Relaxed structures: Cd2SeTe

One point defect at a time was put into Cd2SeTe: Cd vacancy (next to 1 Se and 3 Te); Te vacancy (site 2 of 2); Cd-on-Te antisite (site 2 of 2). The perfect cell has 32 atoms. Its lattice was held, and the atoms relaxed.

Cd2SeTe (R3m), relaxed in PBE (Quantum ESPRESSO):
{"group": "R3m", "cell": {"a": 4.541, "c": 44.428}, "sites": [["Cd", "3a", 0, 0, 0.255], ["Cd", "3a", 0, 0, 0.5002], ["Cd", "3a", 0, 0, 0.7451], ["Cd", "3a", 0, 0, 0.9999], ["Se", "3a", 0, 0, 0.0605], ["Se", "3a", 0, 0, 0.3154], ["Te", "3a", 0, 0, 0.5644], ["Te", "3a", 0, 0, 0.8096]]}

A neutral Cd vacancy (next to 1 Se and 3 Te) in Cd2SeTe (R3m), 32-atom cell, relaxed in PBE (Quantum ESPRESSO):
{"group": "R3m", "cell": {"a": 9.081, "c": 44.428}, "sites": [["Cd", "3a", 0, 0, 0.5003], ["Cd", "3a", 0, 0, 0.7449], ["Cd", "3a", 0, 0, 0.9986], ["Cd", "9b", 0.0002, 0.5001, 0.5032], ["Cd", "9b", 0.0146, 0.5073, 0.9986], ["Cd", "9b", 0.1667, 0.3334, 0.0779], ["Cd", "9b", 0.1719, 0.3438, 0.5876], ["Se", "3a", 0, 0, 0.0599], ["Se", "3a", 0, 0, 0.3107], ["Se", "9b", 0.0014, 0.5007, 0.3148], ["Se", "9b", 0.1669, 0.3337, 0.3934], ["Te", "3a", 0, 0, 0.5645], ["Te", "3a", 0, 0, 0.8109], ["Te", "9b", 0.0027, 0.5014, 0.8098], ["Te", "9b", 0.182, 0.3639, 0.8998]]}

A neutral Te vacancy (site 2 of 2) in Cd2SeTe (R3m), 32-atom cell, relaxed in PBE (Quantum ESPRESSO):
31
Lattice="9.0811 0 0 4.5406 7.8645 0 -4.5406 -2.6215 14.8094" pbc="T T T"
Cd 4.539 0.038 0.008
Cd 2.302 3.966 0.019
Se 0.022 0.025 2.693
Se 4.541 0.086 2.727
Se 2.339 4.002 2.75
Se 6.823 3.963 2.724
Cd 9.111 5.303 3.01
Cd 6.894 1.332 3.567
Cd 2.199 1.372 3.57
Cd 4.621 5.332 3.734
Te 6.695 1.169 6.405
Te 2.399 1.336 6.407
Te 4.607 5.555 6.536
Cd 7.305 6.323 7.243
Cd 4.626 2.894 7.381
Cd 10.108 6.412 7.41
Cd -0.016 1.984 7.624
Te -2.289 -1.317 10.155
Te 2.28 -1.282 10.216
Te 4.537 2.581 10.257
Te -0.029 2.652 10.347
Cd -0.015 -0.03 11.288
Cd 2.318 3.976 11.3
Cd 6.721 4.001 11.326
Cd 4.565 -0.065 11.359
Se -0.002 0.019 14.005
Se 2.278 3.954 14.01
Se 6.81 3.964 14.03
Se 4.557 0.04 14.053
Cd 4.55 -2.591 14.799
Cd 2.257 1.331 14.8

A neutral Cd-on-Te antisite (site 2 of 2) in Cd2SeTe (R3m), 32-atom cell, relaxed in PBE (Quantum ESPRESSO):
{"group": "R3m", "cell": {"a": 9.081, "c": 44.428}, "sites": [["Cd", "3a", 0, 0, 0.2555], ["Cd", "3a", 0, 0, 0.5008], ["Cd", "3a", 0, 0, 0.7411], ["Cd", "3a", 0, 0, 0.8062], ["Cd", "3a", 0, 0, 0.9999], ["Cd", "9b", 0.0006, 0.5003, 0.9997], ["Cd", "9b", 0.0012, 0.5006, 0.5004], ["Cd", "9b", 0.0016, 0.5008, 0.7453], ["Cd", "9b", 0.1669, 0.3338, 0.5887], ["Se", "3a", 0, 0, 0.0605], ["Se", "3a", 0, 0, 0.316], ["Se", "9b", 0.0001, 0.5001, 0.3157], ["Se", "9b", 0.0027, 0.5013, 0.0606], ["Te", "3a", 0, 0, 0.5649], ["Te", "9b", 0.0001, 0.5, 0.81], ["Te", "9b", 0.0002, 0.5001, 0.5645]]}
